Relaxed structures: Al4N3As

In Al4N3As, every As atom was replaced by P or Sb. Each began in the structure of Al4N3As, and the atoms and the lattice relaxed within its symmetry.

Al4N3As (Pmm2), relaxed in PBEsol+D3(BJ) (VASP):
{"group": "Pmm2", "cell": {"a": 3.112, "b": 6.862, "c": 4.611}, "sites": [["Al", "1a", 0, 0, 0.974], ["Al", "1b", 0, 0.5, 0.1516], ["Al", "2h", 0.5, 0.2044, 0.465], ["As", "1d", 0.5, 0.5, 0.7342], ["N", "1c", 0.5, 0, 0.7363], ["N", "2g", 0, 0.2175, 0.237]]}

Al4N3As (Pmm2), relaxed in LDA (CP2K):
{"group": "Pmm2", "cell": {"a": 3.105, "b": 6.839, "c": 4.604}, "sites": [["Al", "1a", 0, 0, 0.9747], ["Al", "1b", 0, 0.5, 0.1473], ["Al", "2h", 0.5, 0.2044, 0.4656], ["As", "1d", 0.5, 0.5, 0.733], ["N", "1c", 0.5, 0, 0.7363], ["N", "2g", 0, 0.2176, 0.2388]]}

Al4N3P (Pmm2), relaxed in PBEsol (our DFT code):
{"group": "Pmm2", "cell": {"a": 3.236, "b": 6.721, "c": 4.546}, "sites": [["Al", "1a", 0, 0, 0.9782], ["Al", "1b", 0, 0.5, 0.0984], ["Al", "2h", 0.5, 0.2133, 0.4725], ["N", "1c", 0.5, 0, 0.7438], ["N", "2g", 0, 0.2253, 0.2459], ["P", "1d", 0.5, 0.5, 0.7427]]}

Al4N3P (Pmm2), relaxed in PBEsol+D3(BJ) (VASP):
{"group": "Pmm2", "cell": {"a": 3.206, "b": 6.694, "c": 4.508}, "sites": [["Al", "1a", 0, 0, 0.9779], ["Al", "1b", 0, 0.5, 0.1026], ["Al", "2h", 0.5, 0.2129, 0.4721], ["N", "1c", 0.5, 0, 0.7438], ["N", "2g", 0, 0.2248, 0.245], ["P", "1d", 0.5, 0.5, 0.7416]]}

Al4N3P (Pmm2), relaxed in HSEsol (our DFT code):
{"group": "Pmm2", "cell": {"a": 3.255, "b": 6.669, "c": 4.492}, "sites": [["Al", "1a", 0, 0, 0.9777], ["Al", "1b", 0, 0.5, 0.0916], ["Al", "2h", 0.5, 0.2142, 0.4729], ["N", "1c", 0.5, 0, 0.7443], ["N", "2g", 0, 0.2259, 0.2475], ["P", "1d", 0.5, 0.5, 0.7456]]}

Al4N3P (Pmm2), relaxed in HSE06 (our DFT code):
{"group": "Pmm2", "cell": {"a": 3.267, "b": 6.689, "c": 4.519}, "sites": [["Al", "1a", 0, 0, 0.9781], ["Al", "1b", 0, 0.5, 0.0899], ["Al", "2h", 0.5, 0.2144, 0.4733], ["N", "1c", 0.5, 0, 0.7442], ["N", "2g", 0, 0.2261, 0.2477], ["P", "1d", 0.5, 0.5, 0.7459]]}

Al4N3P (Pmm2), relaxed in LDA (CP2K):
{"group": "Pmm2", "cell": {"a": 3.206, "b": 6.65, "c": 4.514}, "sites": [["Al", "1a", 0, 0, 0.9783], ["Al", "1b", 0, 0.5, 0.0962], ["Al", "2h", 0.5, 0.2134, 0.473], ["N", "1c", 0.5, 0, 0.7436], ["N", "2g", 0, 0.2256, 0.2464], ["P", "1d", 0.5, 0.5, 0.7432]]}

Al4N3Sb (Pmm2), relaxed in r2SCAN (our DFT code):
{"group": "Pmm2", "cell": {"a": 3.173, "b": 7.201, "c": 4.697}, "sites": [["Al", "1a", 0, 0, 0.9657], ["Al", "1b", 0, 0.5, 0.1996], ["Al", "2h", 0.5, 0.1924, 0.4517], ["N", "1c", 0.5, 0, 0.7289], ["N", "2g", 0, 0.2072, 0.2339], ["Sb", "1d", 0.5, 0.5, 0.7345]]}

Al4N3Sb (Pmm2), relaxed in PBEsol (our DFT code):
{"group": "Pmm2", "cell": {"a": 3.16, "b": 7.195, "c": 4.719}, "sites": [["Al", "1a", 0, 0, 0.9655], ["Al", "1b", 0, 0.5, 0.2033], ["Al", "2h", 0.5, 0.1919, 0.4513], ["N", "1c", 0.5, 0, 0.7289], ["N", "2g", 0, 0.2078, 0.2318], ["Sb", "1d", 0.5, 0.5, 0.7361]]}

Al4N3Sb (Pmm2), relaxed in PBEsol+D3(BJ) (VASP):
{"group": "Pmm2", "cell": {"a": 3.134, "b": 7.125, "c": 4.693}, "sites": [["Al", "1a", 0, 0, 0.9645], ["Al", "1b", 0, 0.5, 0.207], ["Al", "2h", 0.5, 0.1924, 0.4506], ["N", "1c", 0.5, 0, 0.7282], ["N", "2g", 0, 0.2086, 0.2298], ["Sb", "1d", 0.5, 0.5, 0.7395]]}

Al4N3Sb (Pmm2), relaxed in HSE06 (our DFT code):
{"group": "Pmm2", "cell": {"a": 3.152, "b": 7.192, "c": 4.711}, "sites": [["Al", "1a", 0, 0, 0.966], ["Al", "1b", 0, 0.5, 0.2001], ["Al", "2h", 0.5, 0.192, 0.4519], ["N", "1c", 0.5, 0, 0.7286], ["N", "2g", 0, 0.2073, 0.2334], ["Sb", "1d", 0.5, 0.5, 0.7348]]}

Al4N3Sb (Pmm2), relaxed in LDA (CP2K):
{"group": "Pmm2", "cell": {"a": 3.137, "b": 7.133, "c": 4.664}, "sites": [["Al", "1a", 0, 0, 0.9662], ["Al", "1b", 0, 0.5, 0.1999], ["Al", "2h", 0.5, 0.1921, 0.4524], ["N", "1c", 0.5, 0, 0.7294], ["N", "2g", 0, 0.2081, 0.2329], ["Sb", "1d", 0.5, 0.5, 0.7338]]}

Al4N3Sb (Pmm2), held on the lattice of Al4N3As, relaxed in r2SCAN (our DFT code):
{"group": "Pmm2", "cell": {"a": 3.243, "b": 6.824, "c": 4.571}, "sites": [["Al", "1a", 0, 0, 0.9571], ["Al", "1b", 0, 0.5, 0.2061], ["Al", "2h", 0.5, 0.1964, 0.4447], ["N", "1c", 0.5, 0, 0.7296], ["N", "2g", 0, 0.2106, 0.2335], ["Sb", "1d", 0.5, 0.5, 0.7508]]}

Al4N3Sb (Pmm2), held on the lattice of Al4N3As, relaxed in PBEsol (our DFT code):
{"group": "Pmm2", "cell": {"a": 3.135, "b": 6.897, "c": 4.651}, "sites": [["Al", "1a", 0, 0, 0.9608], ["Al", "1b", 0, 0.5, 0.2072], ["Al", "2h", 0.5, 0.195, 0.4489], ["N", "1c", 0.5, 0, 0.7285], ["N", "2g", 0, 0.2107, 0.2292], ["Sb", "1d", 0.5, 0.5, 0.7472]]}

Al4N3Sb (Pmm2), held on the lattice of Al4N3As, relaxed in PBEsol+D3(BJ) (VASP):
{"group": "Pmm2", "cell": {"a": 3.113, "b": 6.862, "c": 4.61}, "sites": [["Al", "1a", 0, 0, 0.9598], ["Al", "1b", 0, 0.5, 0.2126], ["Al", "2h", 0.5, 0.195, 0.4479], ["N", "1c", 0.5, 0, 0.7278], ["N", "2g", 0, 0.211, 0.2271], ["Sb", "1d", 0.5, 0.5, 0.7497]]}

Al4N3Sb (Pmm2), held on the lattice of Al4N3As, relaxed in HSE06 (our DFT code):
{"group": "Pmm2", "cell": {"a": 3.226, "b": 6.831, "c": 4.57}, "sites": [["Al", "1a", 0, 0, 0.9567], ["Al", "1b", 0, 0.5, 0.2089], ["Al", "2h", 0.5, 0.1959, 0.4446], ["N", "1c", 0.5, 0, 0.7289], ["N", "2g", 0, 0.2104, 0.2325], ["Sb", "1d", 0.5, 0.5, 0.7514]]}

Al4N3Sb (Pmm2), held on the lattice of Al4N3As, relaxed in LDA (CP2K):
{"group": "Pmm2", "cell": {"a": 3.106, "b": 6.839, "c": 4.603}, "sites": [["Al", "1a", 0, 0, 0.9618], ["Al", "1b", 0, 0.5, 0.2036], ["Al", "2h", 0.5, 0.1949, 0.4502], ["N", "1c", 0.5, 0, 0.729], ["N", "2g", 0, 0.2109, 0.2304], ["Sb", "1d", 0.5, 0.5, 0.7445]]}
